Relaxed structures: Nb5Al

In Nb5Al, one Al atom in 4 was replaced by Ga, Cd or Sn. All runs used one cell of 24 atoms, in which the atoms and the lattice relaxed.

Nb5Al (C2/m), relaxed in r2SCAN:
{"group": "C2/m", "cell": {"a": 4.495, "b": 13.678, "c": 3.444, "beta": 90.01}, "sites": [["Al", "2d", 0, 0.5, 0.5], ["Nb", "2a", 0, 0, 0], ["Nb", "4g", 0, 0.33, 0], ["Nb", "4h", 0, 0.1598, 0.5]]}

Nb5Al (C2/m), relaxed in PBEsol:
{"group": "C2/m", "cell": {"a": 4.472, "b": 13.572, "c": 3.401, "beta": 90.02}, "sites": [["Al", "2d", 0, 0.5, 0.5], ["Nb", "2a", 0, 0, 0], ["Nb", "4g", 0, 0.3294, 0], ["Nb", "4h", 0, 0.1603, 0.5]]}

Nb5Al (C2/m), relaxed in r2SCAN+D3(BJ)+SOC:
{"group": "C2/m", "cell": {"a": 4.468, "b": 13.608, "c": 3.424, "beta": 90.01}, "sites": [["Al", "2d", 0, 0.5, 0.5], ["Nb", "2a", 0, 0, 0], ["Nb", "4g", 0, 0.3302, 0], ["Nb", "4h", 0, 0.1597, 0.5]]}

Nb5Al (started in C2/m), relaxed in HSE06:
{"group": "Cmmm", "cell": {"a": 4.469, "b": 13.658, "c": 3.437}, "sites": [["Al", "2c", 0, 0.5, 0.5], ["Nb", "2a", 0, 0, 0], ["Nb", "4i", 0, 0.3301, 0], ["Nb", "4j", 0, 0.1595, 0.5]]}

Ga substituting for Al in Nb5Al (C2/m), 1 in 4, relaxed in r2SCAN:
{"group": "C2/m", "cell": {"a": 8.222, "b": 13.674, "c": 8.22, "beta": 113.85}, "sites": [["Al", "2d", 0, 0.5, 0.5], ["Al", "4i", 0.2443, 0.5, 0.2554], ["Ga", "2a", 0, 0, 0], ["Nb", "4g", 0, 0.3404, 0], ["Nb", "4h", 0, 0.1593, 0.5], ["Nb", "4i", 0.1194, 0, 0.3684], ["Nb", "4i", 0.1318, 0.5, 0.8803], ["Nb", "8j", 0.1234, 0.3292, 0.3749], ["Nb", "8j", 0.1259, 0.1685, 0.8754], ["Nb", "8j", 0.2499, 0.1602, 0.2502]]}

Ga substituting for Al in Nb5Al (C2/m), 1 in 4, relaxed in PBEsol:
{"group": "C2/m", "cell": {"a": 8.137, "b": 13.565, "c": 8.135, "beta": 113.48}, "sites": [["Al", "2d", 0, 0.5, 0.5], ["Al", "4i", 0.2448, 0.5, 0.2551], ["Ga", "2a", 0, 0, 0], ["Nb", "4g", 0, 0.3398, 0], ["Nb", "4h", 0, 0.1598, 0.5], ["Nb", "4i", 0.1198, 0, 0.3686], ["Nb", "4i", 0.1314, 0.5, 0.88], ["Nb", "8j", 0.1236, 0.3288, 0.3748], ["Nb", "8j", 0.1258, 0.1691, 0.8756], ["Nb", "8j", 0.25, 0.3393, 0.7497]]}

Ga substituting for Al in Nb5Al (C2/m), 1 in 4, relaxed in r2SCAN+D3(BJ)+SOC:
{"group": "C2/m", "cell": {"a": 8.173, "b": 13.599, "c": 8.171, "beta": 113.83}, "sites": [["Al", "2d", 0, 0.5, 0.5], ["Al", "4i", 0.2444, 0.5, 0.2553], ["Ga", "2a", 0, 0, 0], ["Nb", "4g", 0, 0.3404, 0], ["Nb", "4h", 0, 0.1593, 0.5], ["Nb", "4i", 0.1195, 0, 0.3685], ["Nb", "4i", 0.1316, 0.5, 0.8802], ["Nb", "8j", 0.1235, 0.3294, 0.3749], ["Nb", "8j", 0.1259, 0.1684, 0.8754], ["Nb", "8j", 0.2499, 0.1602, 0.2502]]}

Ga substituting for Al in Nb5Al (C2/m), 1 in 4, relaxed in HSE06:
{"group": "C2/m", "cell": {"a": 8.196, "b": 13.649, "c": 8.193, "beta": 113.98}, "sites": [["Al", "2d", 0, 0.5, 0.5], ["Al", "4i", 0.2435, 0.5, 0.2558], ["Ga", "2a", 0, 0, 0], ["Nb", "4g", 0, 0.3407, 0], ["Nb", "4h", 0, 0.1591, 0.5], ["Nb", "4i", 0.1183, 0, 0.3679], ["Nb", "4i", 0.1324, 0.5, 0.8811], ["Nb", "8j", 0.1232, 0.329, 0.3748], ["Nb", "8j", 0.1261, 0.1684, 0.8753], ["Nb", "8j", 0.2496, 0.1599, 0.2499]]}

Cd substituting for Al in Nb5Al (C2/m), 1 in 4, relaxed in r2SCAN:
{"group": "C2/m", "cell": {"a": 8.254, "b": 13.671, "c": 8.252, "beta": 113.47}, "sites": [["Al", "2d", 0, 0.5, 0.5], ["Al", "4i", 0.2432, 0, 0.7558], ["Cd", "2a", 0, 0, 0], ["Nb", "4g", 0, 0.3401, 0], ["Nb", "4h", 0, 0.1598, 0.5], ["Nb", "4i", 0.1143, 0.5, 0.8676], ["Nb", "4i", 0.1333, 0, 0.3849], ["Nb", "8j", 0.1253, 0.1737, 0.8728], ["Nb", "8j", 0.126, 0.3315, 0.3755], ["Nb", "8j", 0.2467, 0.3392, 0.7472]]}

Cd substituting for Al in Nb5Al (C2/m), 1 in 4, relaxed in PBEsol:
{"group": "C2/m", "cell": {"a": 8.17, "b": 13.557, "c": 8.169, "beta": 113.13}, "sites": [["Al", "2d", 0, 0.5, 0.5], ["Al", "4i", 0.2444, 0, 0.7548], ["Cd", "2a", 0, 0, 0], ["Nb", "4g", 0, 0.3396, 0], ["Nb", "4h", 0, 0.1605, 0.5], ["Nb", "4i", 0.1158, 0.5, 0.8688], ["Nb", "4i", 0.1319, 0, 0.3835], ["Nb", "8j", 0.1255, 0.1739, 0.8728], ["Nb", "8j", 0.1257, 0.3306, 0.3755], ["Nb", "8j", 0.2477, 0.3389, 0.7478]]}

Cd substituting for Al in Nb5Al (C2/m), 1 in 4, relaxed in r2SCAN+D3(BJ)+SOC:
{"group": "C2/m", "cell": {"a": 8.204, "b": 13.6, "c": 8.203, "beta": 113.49}, "sites": [["Al", "2d", 0, 0.5, 0.5], ["Al", "4i", 0.2433, 0, 0.7558], ["Cd", "2a", 0, 0, 0], ["Nb", "4g", 0, 0.3401, 0], ["Nb", "4h", 0, 0.1598, 0.5], ["Nb", "4i", 0.1143, 0.5, 0.8676], ["Nb", "4i", 0.1331, 0, 0.3849], ["Nb", "8j", 0.1252, 0.1734, 0.8729], ["Nb", "8j", 0.1259, 0.3316, 0.3755], ["Nb", "8j", 0.247, 0.3393, 0.7473]]}

Cd substituting for Al in Nb5Al (C2/m), 1 in 4, relaxed in HSE06:
{"group": "C2/m", "cell": {"a": 8.229, "b": 13.674, "c": 8.222, "beta": 113.82}, "sites": [["Al", "2d", 0, 0.5, 0.5], ["Al", "4i", 0.2405, 0, 0.7581], ["Cd", "2a", 0, 0, 0], ["Nb", "4g", 0, 0.3402, 0], ["Nb", "4h", 0, 0.1593, 0.5], ["Nb", "4i", 0.1105, 0.5, 0.8647], ["Nb", "4i", 0.1365, 0, 0.3884], ["Nb", "8j", 0.1251, 0.1744, 0.8728], ["Nb", "8j", 0.1263, 0.3322, 0.3756], ["Nb", "8j", 0.2454, 0.3396, 0.7461]]}

Sn substituting for Al in Nb5Al (C2/m), 1 in 4, relaxed in r2SCAN:
{"group": "C2/m", "cell": {"a": 8.256, "b": 13.744, "c": 8.251, "beta": 113.7}, "sites": [["Al", "2d", 0, 0.5, 0.5], ["Al", "4i", 0.2434, 0, 0.7549], ["Nb", "4g", 0, 0.3401, 0], ["Nb", "4h", 0, 0.1604, 0.5], ["Nb", "4i", 0.1133, 0.5, 0.8675], ["Nb", "4i", 0.1333, 0, 0.3861], ["Nb", "8j", 0.1253, 0.1738, 0.8725], ["Nb", "8j", 0.126, 0.3314, 0.3754], ["Nb", "8j", 0.2481, 0.3399, 0.7481], ["Sn", "2a", 0, 0, 0]]}

Sn substituting for Al in Nb5Al (C2/m), 1 in 4, relaxed in PBEsol:
{"group": "C2/m", "cell": {"a": 8.172, "b": 13.618, "c": 8.169, "beta": 113.24}, "sites": [["Al", "2d", 0, 0.5, 0.5], ["Al", "4i", 0.2449, 0, 0.754], ["Nb", "4g", 0, 0.3396, 0], ["Nb", "4h", 0, 0.1611, 0.5], ["Nb", "4i", 0.1151, 0.5, 0.8689], ["Nb", "4i", 0.1317, 0, 0.3847], ["Nb", "8j", 0.1256, 0.1741, 0.8726], ["Nb", "8j", 0.1258, 0.3305, 0.3755], ["Nb", "8j", 0.2488, 0.3393, 0.7484], ["Sn", "2a", 0, 0, 0]]}

Sn substituting for Al in Nb5Al (C2/m), 1 in 4, relaxed in r2SCAN+D3(BJ)+SOC:
{"group": "C2/m", "cell": {"a": 8.207, "b": 13.674, "c": 8.203, "beta": 113.71}, "sites": [["Al", "2d", 0, 0.5, 0.5], ["Al", "4i", 0.2433, 0, 0.7552], ["Nb", "4g", 0, 0.3401, 0], ["Nb", "4h", 0, 0.1605, 0.5], ["Nb", "4i", 0.113, 0.5, 0.8672], ["Nb", "4i", 0.1335, 0, 0.3865], ["Nb", "8j", 0.1253, 0.1736, 0.8725], ["Nb", "8j", 0.126, 0.3315, 0.3753], ["Nb", "8j", 0.2483, 0.34, 0.7482], ["Sn", "2a", 0, 0, 0]]}

Sn substituting for Al in Nb5Al (C2/m), 1 in 4, relaxed in HSE06:
{"group": "C2/m", "cell": {"a": 8.229, "b": 13.751, "c": 8.216, "beta": 114.05}, "sites": [["Al", "2d", 0, 0.5, 0.5], ["Al", "4i", 0.241, 0, 0.7566], ["Nb", "4g", 0, 0.3403, 0], ["Nb", "4h", 0, 0.1599, 0.5], ["Nb", "4i", 0.1103, 0.5, 0.8652], ["Nb", "4i", 0.1363, 0, 0.3886], ["Nb", "8j", 0.1246, 0.1744, 0.8726], ["Nb", "8j", 0.1263, 0.3319, 0.3753], ["Nb", "8j", 0.2472, 0.3403, 0.7475], ["Sn", "2a", 0, 0, 0]]}
